Computed properties of FeCo2Pd (P3m1)

The starting structure is that of Co (P6_3/mmc), with 1/4 of the Co replaced by Pd and 1/4 of the Co replaced by Fe in one ordered arrangement.

PBEsol: plane-wave DFT (VASP), gave the structure
HSE06: hybrid DFT (our DFT code), at the PBEsol geometry

Computing times, on virtual CPUs of a shared AMD EPYC server
Method | k-points | One run
PBEsol (VASP) | 17×17×5 | not given
rMS-RPBEl (VASP) | 17×17×5 | not given
r2SCAN (our DFT code) | 17×17×5 | 92 s on 2 CPUs
HSE06 (our DFT code) | 14×14×4 | 58 s on 8 CPUs
HSEsol (our DFT code) | 14×14×4 | 56 s on 8 CPUs
RPA@PBEsol (VASP) | n/a | not given
PBEsol+DMFT (w2dynamics) | 26×26×8 | not given
One run is the wall time to compute the 4-atom cell from scratch, at fixed geometry with those k-points, plus any analysis of its bands, orbitals and charges, which differs between methods. The RPA's time for a cell covers about twenty starts of its program, on the primitive cell and several k-meshes, which count as one run. DMFT's k-points and times are for primitive cells, which can have fewer atoms, and one run covers its bands and all the iterations of its loop.

The anisotropy is the energy with the spins across an axis, as a mean over such directions, less that with them along it. Here that axis is the crystal's main axis of symmetry. It is the spin-orbit part alone, with no dipolar or shape energy, for a perfectly ordered crystal at 0 K, from the magnetic force theorem on a finer k-mesh than the one listed (in the first method, 29×29×8). In tests on 17 metals, PBEsol gave the measured sign for 16, but came within a factor of two for only 10. HSE06 tends to make a metal's bands too wide and its moments too large, so a GGA is often nearer to measurement. The spins were started parallel, and another order may lie lower.

Property | Method and value
Formation energy (eV/atom) | PBEsol gives 0.101
Spin moment per atom (μB) | PBEsol gives 1.58, HSE06 gives 1.90
Volume per atom (Å³) | PBEsol gives 11.87
Magnetocrystalline anisotropy (positive for an easy axis), in meV/atom | PBEsol gives 0.060

It has no band gap in PBEsol, and the states at the Fermi level are mainly Co d and Fe d. It has none in HSE06 or HSEsol either. r2SCAN in our DFT code disagrees on the magnetocrystalline anisotropy (positive for an easy axis), giving −0.009 meV/atom. Dynamical mean-field theory (PBEsol+DMFT in w2dynamics; U = 7.3 eV and J = 0.88 eV on Co d; U = 6.6 eV and J = 0.82 eV on Fe d; U = 5.1 eV and J = 0.7 eV on Pd d) describes the paramagnet at 600 K. Such results depend on U and J. The paramagnet is a bad metal, in which d electrons of Fe scatter too strongly to form quasiparticles, so it has no mass enhancement. It has unscreened d moments of up to 2.2 μB.

At 0 K, PBEsol in our DFT code finds almost no stiffness against one strain. In PBEsol it is unstable against its elements. The RPA's numerical error is about 5 meV per atom in a crystal with a clear gap and 15 in one without (40 in a magnetic metal), or at times three times that, so it doesn't resolve smaller differences. Its formation energies count from magnetic elements whose own energies can be 0.1 to 0.2 eV per atom off. In RPA@PBEsol (VASP), at the PBEsol geometry and so with some strain energy, this crystal's formation energy from the elements is 0.037 eV/atom.

The crystal is trigonal (P3m1). Its primitive cell in JSON:
{"lattice_angstrom": [[2.5756, 0.0, 0.0], [-1.2878, 2.2305, 0.0], [0.0, 0.0, 8.2642]], "species": ["Fe", "Co", "Co", "Pd"], "fractional": [[0.0, 0.0, 0.4889], [0.0, 0.0, 0.0155], [0.3333, 0.6667, 0.2445], [0.6667, 0.3333, 0.7512]]}